Relaxed structures: GaAl4As4Sb

In GaAl4As4Sb, every Ga atom was replaced by B or In. Each began in the structure of GaAl4As4Sb, and the atoms and the lattice relaxed within its symmetry.

GaAl4As4Sb (I-4m2), relaxed in MS-PBEl (VASP):
{"group": "I-4m2", "cell": {"a": 4.115, "c": 29.043}, "sites": [["Al", "4e", 0, 0, 0.0966], ["Al", "4e", 0, 0, 0.3065], ["As", "4f", 0, 0.5, 0.145], ["As", "4f", 0, 0.5, 0.5485], ["Ga", "2b", 0, 0, 0.5], ["Sb", "2d", 0, 0.5, 0.75]]}

GaAl4As4Sb (I-4m2), relaxed in LAK (VASP):
{"group": "I-4m2", "cell": {"a": 4.135, "c": 29.217}, "sites": [["Al", "4e", 0, 0, 0.0969], ["Al", "4e", 0, 0, 0.3065], ["As", "4f", 0, 0.5, 0.1451], ["As", "4f", 0, 0.5, 0.549], ["Ga", "2b", 0, 0, 0.5], ["Sb", "2d", 0, 0.5, 0.75]]}

GaAl4As4Sb (I-4m2), relaxed in LDA (CP2K):
{"group": "I-4m2", "cell": {"a": 4.053, "c": 28.542}, "sites": [["Al", "4e", 0, 0, 0.0967], ["Al", "4e", 0, 0, 0.3062], ["As", "4f", 0, 0.5, 0.1451], ["As", "4f", 0, 0.5, 0.5486], ["Ga", "2b", 0, 0, 0.5], ["Sb", "2d", 0, 0.5, 0.75]]}

BAl4As4Sb (I-4m2), relaxed in MS-PBEl (VASP):
{"group": "I-4m2", "cell": {"a": 3.963, "c": 28.728}, "sites": [["Al", "4e", 0, 0, 0.09], ["Al", "4e", 0, 0, 0.3089], ["As", "4f", 0, 0.5, 0.1405], ["As", "4f", 0, 0.5, 0.5389], ["B", "2b", 0, 0, 0.5], ["Sb", "2d", 0, 0.5, 0.75]]}

BAl4As4Sb (I-4m2), relaxed in LAK (VASP):
{"group": "I-4m2", "cell": {"a": 3.986, "c": 28.817}, "sites": [["Al", "4e", 0, 0, 0.0903], ["Al", "4e", 0, 0, 0.3089], ["As", "4f", 0, 0.5, 0.1407], ["As", "4f", 0, 0.5, 0.5395], ["B", "2b", 0, 0, 0.5], ["Sb", "2d", 0, 0.5, 0.75]]}

BAl4As4Sb (I-4m2), relaxed in LDA (CP2K):
{"group": "I-4m2", "cell": {"a": 3.903, "c": 28.223}, "sites": [["Al", "4e", 0, 0, 0.0899], ["Al", "4e", 0, 0, 0.3086], ["As", "4f", 0, 0.5, 0.1406], ["As", "4f", 0, 0.5, 0.5387], ["B", "2b", 0, 0, 0.5], ["Sb", "2d", 0, 0.5, 0.75]]}

InAl4As4Sb (I-4m2), relaxed in MS-PBEl (VASP):
{"group": "I-4m2", "cell": {"a": 4.172, "c": 29.499}, "sites": [["Al", "4e", 0, 0, 0.1007], ["Al", "4e", 0, 0, 0.305], ["As", "4f", 0, 0.5, 0.1478], ["As", "4f", 0, 0.5, 0.5545], ["In", "2b", 0, 0, 0.5], ["Sb", "2d", 0, 0.5, 0.75]]}

InAl4As4Sb (I-4m2), held on the lattice of GaAl4As4Sb, relaxed in MS-PBEl (VASP):
{"group": "I-4m2", "cell": {"a": 4.116, "c": 29.043}, "sites": [["Al", "4e", 0, 0, 0.1007], ["Al", "4e", 0, 0, 0.3052], ["As", "4f", 0, 0.5, 0.1477], ["As", "4f", 0, 0.5, 0.5546], ["In", "2b", 0, 0, 0.5], ["Sb", "2d", 0, 0.5, 0.75]]}

InAl4As4Sb (I-4m2), held on the lattice of GaAl4As4Sb, relaxed in LAK (VASP):
{"group": "I-4m2", "cell": {"a": 4.135, "c": 29.216}, "sites": [["Al", "4e", 0, 0, 0.101], ["Al", "4e", 0, 0, 0.3052], ["As", "4f", 0, 0.5, 0.1479], ["As", "4f", 0, 0.5, 0.5552], ["In", "2b", 0, 0, 0.5], ["Sb", "2d", 0, 0.5, 0.75]]}

InAl4As4Sb (I-4m2), held on the lattice of GaAl4As4Sb, relaxed in LDA (CP2K):
{"group": "I-4m2", "cell": {"a": 4.053, "c": 28.542}, "sites": [["Al", "4e", 0, 0, 0.1009], ["Al", "4e", 0, 0, 0.3049], ["As", "4f", 0, 0.5, 0.1479], ["As", "4f", 0, 0.5, 0.5549], ["In", "2b", 0, 0, 0.5], ["Sb", "2d", 0, 0.5, 0.75]]}
